Computed properties of In4GaBAs6 (Cm)

The starting structure is that of In2GaAs3 (I-4m2), with half of the Ga replaced by B in one ordered arrangement.

How was it computed?
The geometry is from r2SCAN (VASP, 520 eV cutoff) under symmetry constraints. Values from PBEsol (VASP) and the machine-learned potential PET-OMAD-S follow a separate relaxation.

Computing times, on virtual CPUs of a shared server
Method | k-points | One run
r2SCAN (VASP) | 8×4×8 | not given
r2SCAN (GPAW) | 8×4×8 | 23 min on 8 CPUs
PBEsol (VASP) | 8×4×8 | not given
rSCAN (VASP) | 8×4×8 | not given
PET-OMAD-S | n/a | under 1 s on 1 CPU
One run is the wall time to compute the 12-atom cell from scratch, at fixed geometry with those k-points, plus any analysis of its bands, orbitals and charges, which differs between methods.

Where are the atoms?
{"space_group": "Cm (No. 8)", "abc_angstrom": [18.232, 4.094, 8.176], "angles": [90, 103.02, 90], "sites": [["B", "2a", 0.004, 0, 0], ["Ga", "2a", 0.9985, 0, 0.501], ["As", "2a", 0.7555, 0, 0.1243], ["As", "2a", 0.0674, 0, 0.2564], ["As", "2a", 0.4234, 0, 0.4663], ["As", "2a", 0.7439, 0, 0.6247], ["As", "2a", 0.0675, 0, 0.8108], ["As", "2a", 0.4401, 0, 0.9665], ["In", "2a", 0.3445, 0, 0.1611], ["In", "2a", 0.6602, 0, 0.3177], ["In", "2a", 0.3365, 0, 0.6805], ["In", "2a", 0.6584, 0, 0.8408]]}

What does the calculation predict?
Formation energy (eV/atom): r2SCAN gives −0.201, PBEsol gives −0.046, PET-OMAD-S gives −0.052
Volume per atom (Å³): r2SCAN gives 24.78, PBEsol gives 24.51, PET-OMAD-S gives 24.51
Bulk modulus (GPa): PET-OMAD-S gives 61

It has no band gap in r2SCAN. The tight-binding model GFN1-xTB has no result, as it failed a test of convergence.

What is known of its stability?
At 0 K, PET-OMAD-S finds no imaginary vibration in a supercell of 24 atoms.